Relaxed structures: Zr5Sn3

In Zr5Sn3, one Sn atom in 12 was replaced by Al, Cd or Sb. All runs used one cell of 32 atoms, in which the atoms and the lattice relaxed.

Zr5Sn3 (P63/mcm), relaxed in r2SCAN:
{"group": "P6_3/mcm", "cell": {"a": 8.515, "c": 5.806}, "sites": [["Sn", "6g", 0, 0.3912, 0.75], ["Zr", "4d", "1/3", "2/3", 0], ["Zr", "6g", 0, 0.2488, 0.25]]}

Al substituting for Sn in Zr5Sn3 (P63/mcm), 1 in 12, relaxed in r2SCAN:
{"group": "Amm2", "cell": {"a": 11.595, "b": 14.701, "c": 8.503}, "sites": [["Al", "2a", 0, 0, 0.6061], ["Sn", "2b", 0.5, 0, 0.6102], ["Sn", "4c", 0.2482, 0, 0.3929], ["Sn", "4d", 0, 0.195, 0.1929], ["Sn", "4e", 0.5, 0.1958, 0.1965], ["Sn", "8f", 0.2495, 0.1961, 0.8047], ["Zr", "2a", 0, 0, 0.2548], ["Zr", "2b", 0.5, 0, 0.2507], ["Zr", "4c", 0.2447, 0, 0.751], ["Zr", "4d", 0, 0.1198, 0.8699], ["Zr", "4e", 0.5, 0.1239, 0.8769], ["Zr", "8f", 0.1238, 0.1647, 0.5007], ["Zr", "8f", 0.2509, 0.1232, 0.1236], ["Zr", "8f", 0.3749, 0.1667, 0.5005]]}

Al substituting for Sn in Zr5Sn3 (P63/mcm), 1 in 12, relaxed in PBEsol:
{"group": "Amm2", "cell": {"a": 11.461, "b": 14.567, "c": 8.422}, "sites": [["Al", "2a", 0, 0, 0.6054], ["Sn", "2b", 0.5, 0, 0.6093], ["Sn", "4c", 0.2483, 0, 0.3936], ["Sn", "4d", 0, 0.1954, 0.1934], ["Sn", "4e", 0.5, 0.1961, 0.1968], ["Sn", "8f", 0.2494, 0.1965, 0.8044], ["Zr", "2a", 0, 0, 0.2528], ["Zr", "2b", 0.5, 0, 0.2495], ["Zr", "4c", 0.2453, 0, 0.7523], ["Zr", "4d", 0, 0.1197, 0.8706], ["Zr", "4e", 0.5, 0.1235, 0.8773], ["Zr", "8f", 0.1237, 0.1648, 0.5007], ["Zr", "8f", 0.2509, 0.1228, 0.1232], ["Zr", "8f", 0.3748, 0.1667, 0.5005]]}

Cd substituting for Sn in Zr5Sn3 (P63/mcm), 1 in 12, relaxed in r2SCAN:
{"group": "Amm2", "cell": {"a": 11.615, "b": 14.732, "c": 8.517}, "sites": [["Cd", "2a", 0, 0, 0.6066], ["Sn", "2b", 0.5, 0, 0.6089], ["Sn", "4c", 0.2481, 0, 0.3925], ["Sn", "4d", 0, 0.1957, 0.195], ["Sn", "4e", 0.5, 0.1957, 0.196], ["Sn", "8f", 0.2496, 0.1955, 0.8044], ["Zr", "2a", 0, 0, 0.2441], ["Zr", "2b", 0.5, 0, 0.249], ["Zr", "4c", 0.2504, 0, 0.7543], ["Zr", "4d", 0, 0.1218, 0.8761], ["Zr", "4e", 0.5, 0.1242, 0.8763], ["Zr", "8f", 0.1251, 0.1664, 0.4996], ["Zr", "8f", 0.2514, 0.1233, 0.1237], ["Zr", "8f", 0.3751, 0.1668, 0.5]]}

Cd substituting for Sn in Zr5Sn3 (P63/mcm), 1 in 12, relaxed in PBEsol:
{"group": "Amm2", "cell": {"a": 11.479, "b": 14.595, "c": 8.434}, "sites": [["Cd", "2a", 0, 0, 0.6061], ["Sn", "2b", 0.5, 0, 0.608], ["Sn", "4c", 0.2482, 0, 0.3932], ["Sn", "4d", 0, 0.1962, 0.1955], ["Sn", "4e", 0.5, 0.1961, 0.1963], ["Sn", "8f", 0.2496, 0.196, 0.8041], ["Zr", "2a", 0, 0, 0.2423], ["Zr", "2b", 0.5, 0, 0.2476], ["Zr", "4c", 0.2502, 0, 0.755], ["Zr", "4d", 0, 0.1215, 0.8766], ["Zr", "4e", 0.5, 0.1237, 0.8767], ["Zr", "8f", 0.1249, 0.1662, 0.4999], ["Zr", "8f", 0.2512, 0.1228, 0.1234], ["Zr", "8f", 0.3749, 0.1667, 0.5]]}

Sb substituting for Sn in Zr5Sn3 (P63/mcm), 1 in 12, relaxed in r2SCAN:
{"group": "Amm2", "cell": {"a": 11.601, "b": 14.739, "c": 8.52}, "sites": [["Sb", "2a", 0, 0, 0.6111], ["Sn", "2b", 0.5, 0, 0.6089], ["Sn", "4c", 0.2517, 0, 0.3895], ["Sn", "4d", 0, 0.1958, 0.1958], ["Sn", "4e", 0.5, 0.1956, 0.1957], ["Sn", "8f", 0.2499, 0.1958, 0.8045], ["Zr", "2a", 0, 0, 0.2508], ["Zr", "2b", 0.5, 0, 0.2483], ["Zr", "4c", 0.2492, 0, 0.7495], ["Zr", "4d", 0, 0.1249, 0.8764], ["Zr", "4e", 0.5, 0.1242, 0.8758], ["Zr", "8f", 0.1249, 0.1659, 0.5003], ["Zr", "8f", 0.2493, 0.1245, 0.1239], ["Zr", "8f", 0.3748, 0.1667, 0.5002]]}

Sb substituting for Sn in Zr5Sn3 (P63/mcm), 1 in 12, relaxed in PBEsol:
{"group": "Amm2", "cell": {"a": 11.465, "b": 14.596, "c": 8.442}, "sites": [["Sb", "2a", 0, 0, 0.6102], ["Sn", "2b", 0.5, 0, 0.6084], ["Sn", "4c", 0.2516, 0, 0.3902], ["Sn", "4d", 0, 0.1962, 0.1961], ["Sn", "4e", 0.5, 0.1959, 0.1961], ["Sn", "8f", 0.2499, 0.1961, 0.8042], ["Zr", "2a", 0, 0, 0.2504], ["Zr", "2b", 0.5, 0, 0.2477], ["Zr", "4c", 0.2489, 0, 0.7501], ["Zr", "4d", 0, 0.1241, 0.8768], ["Zr", "4e", 0.5, 0.1237, 0.8764], ["Zr", "8f", 0.125, 0.1659, 0.5002], ["Zr", "8f", 0.2494, 0.124, 0.1234], ["Zr", "8f", 0.3749, 0.1668, 0.5002]]}
